Crystal record: CdZnBiCl (R3m)

CdZnBiCl was derived from CdZnAsI (R3m; itself made from CdTe by substitution) by replacing I by Cl, then replacing As by Bi.

How was it computed?
Structure relaxed by PBE+D3(BJ) in the program GPAW.

Computing times, on virtual CPUs of a shared server
Method | k-points | One run
PBE+D3(BJ) (GPAW) | 9×9×9 | 9.2 min on 2 CPUs
r2SCAN+rVV10 (VASP) | 9×9×9 | not given
One run is the wall time to compute the 4-atom cell from scratch, at fixed geometry with those k-points, plus any analysis of its bands, orbitals and charges, which differs between methods.

A machine-learned potential finds that this structure, once disturbed, distorts and gains at least 200 meV per atom. The density of states is a broadened average over interpolated bands, and can be 20% or more from the value at the Fermi level itself. The Fermi velocity is from interpolated bands, which at times puts it 10 to 20% too low.

Where are the atoms?
data_CdZnBiCl
_symmetry_space_group_name_H-M 'R3m'
_symmetry_Int_Tables_number 160
_cell_length_a 4.794
_cell_length_b 4.794
_cell_length_c 19.417
_cell_angle_alpha 90
_cell_angle_beta 90
_cell_angle_gamma 120
loop_
_atom_site_label
_atom_site_fract_x
_atom_site_fract_y
_atom_site_fract_z
Zn1 0 0 0.9993
Bi1 0 0 0.1343
Cd1 0 0 0.4866
Cl1 0 0 0.6298

What does the calculation predict?
Formation energy (eV/atom): PBE+D3(BJ) gives −0.084
Volume per atom (Å³): PBE+D3(BJ) gives 32.21
Density of states at E_F (states/eV per atom): PBE+D3(BJ) gives 0.23
Mean Fermi velocity (10⁵ m/s): PBE+D3(BJ) gives 3.6

It has no band gap in PBE+D3(BJ). Local-orbital vdW-DF in the program SIESTA disagrees on the volume per atom, giving 36.59 Å³.